Relaxed structures: Sr2SSe

In Sr2SSe, every Sr atom was replaced by Ca or Ba. Each began in the structure of Sr2SSe, and the atoms and the lattice relaxed within its symmetry.

Sr2SSe (R3m), relaxed in r2SCAN (VASP):
{"group": "R3m", "cell": {"a": 4.274, "c": 22.347}, "sites": [["S", "3a", 0, 0, 0.5885], ["Se", "3a", 0, 0, 0.4192], ["Sr", "3a", 0, 0, 0.0001], ["Sr", "3a", 0, 0, 0.1743]]}

Sr2SSe (R3m), relaxed in PBEsol (Quantum ESPRESSO):
{"group": "R3m", "cell": {"a": 4.217, "c": 22.055}, "sites": [["S", "3a", 0, 0, 0.4116], ["Se", "3a", 0, 0, 0.5806], ["Sr", "3a", 0, 0, 0], ["Sr", "3a", 0, 0, 0.8255]]}

Sr2SSe (R3m), relaxed in OFR2 (VASP):
{"group": "R3m", "cell": {"a": 4.227, "c": 22.107}, "sites": [["S", "3a", 0, 0, 0.4116], ["Se", "3a", 0, 0, 0.5807], ["Sr", "3a", 0, 0, 0.8256], ["Sr", "3a", 0, 0, 0.9999]]}

Ca2SSe (R3m), relaxed in r2SCAN (VASP):
{"group": "R3m", "cell": {"a": 4.047, "c": 21.137}, "sites": [["Ca", "3a", 0, 0, 0.1744], ["Ca", "3a", 0, 0, 0.9999], ["S", "3a", 0, 0, 0.5889], ["Se", "3a", 0, 0, 0.4189]]}

Ca2SSe (R3m), relaxed in PBEsol (Quantum ESPRESSO):
{"group": "R3m", "cell": {"a": 3.994, "c": 20.877}, "sites": [["Ca", "3a", 0, 0, 0.1746], ["Ca", "3a", 0, 0, 0.9997], ["S", "3a", 0, 0, 0.5888], ["Se", "3a", 0, 0, 0.419]]}

Ca2SSe (R3m), relaxed in OFR2 (VASP):
{"group": "R3m", "cell": {"a": 3.998, "c": 20.898}, "sites": [["Ca", "3a", 0, 0, 0.0001], ["Ca", "3a", 0, 0, 0.8255], ["S", "3a", 0, 0, 0.4111], ["Se", "3a", 0, 0, 0.581]]}

Ba2SSe (R3m), relaxed in r2SCAN (VASP):
{"group": "R3m", "cell": {"a": 4.516, "c": 23.625}, "sites": [["Ba", "3a", 0, 0, 0.8259], ["Ba", "3a", 0, 0, 0.9996], ["S", "3a", 0, 0, 0.4119], ["Se", "3a", 0, 0, 0.5803]]}

Ba2SSe (R3m), relaxed in PBEsol (Quantum ESPRESSO):
{"group": "R3m", "cell": {"a": 4.458, "c": 23.315}, "sites": [["Ba", "3a", 0, 0, 0.0002], ["Ba", "3a", 0, 0, 0.1741], ["S", "3a", 0, 0, 0.588], ["Se", "3a", 0, 0, 0.4199]]}

Ba2SSe (R3m), relaxed in OFR2 (VASP):
{"group": "R3m", "cell": {"a": 4.454, "c": 23.303}, "sites": [["Ba", "3a", 0, 0, 0.0003], ["Ba", "3a", 0, 0, 0.1741], ["S", "3a", 0, 0, 0.588], ["Se", "3a", 0, 0, 0.4198]]}

Ba2SSe (R3m), held on the lattice of Sr2SSe, relaxed in r2SCAN (VASP):
{"group": "R3m", "cell": {"a": 4.274, "c": 22.347}, "sites": [["Ba", "3a", 0, 0, 0.8261], ["Ba", "3a", 0, 0, 0.9996], ["S", "3a", 0, 0, 0.412], ["Se", "3a", 0, 0, 0.5801]]}

Ba2SSe (R3m), held on the lattice of Sr2SSe, relaxed in PBEsol (Quantum ESPRESSO):
{"group": "R3m", "cell": {"a": 4.217, "c": 22.055}, "sites": [["Ba", "3a", 0, 0, 0.8261], ["Ba", "3a", 0, 0, 0.9997], ["S", "3a", 0, 0, 0.4121], ["Se", "3a", 0, 0, 0.5799]]}

Ba2SSe (R3m), held on the lattice of Sr2SSe, relaxed in OFR2 (VASP):
{"group": "R3m", "cell": {"a": 4.227, "c": 22.107}, "sites": [["Ba", "3a", 0, 0, 0.0004], ["Ba", "3a", 0, 0, 0.1739], ["S", "3a", 0, 0, 0.5879], ["Se", "3a", 0, 0, 0.42]]}
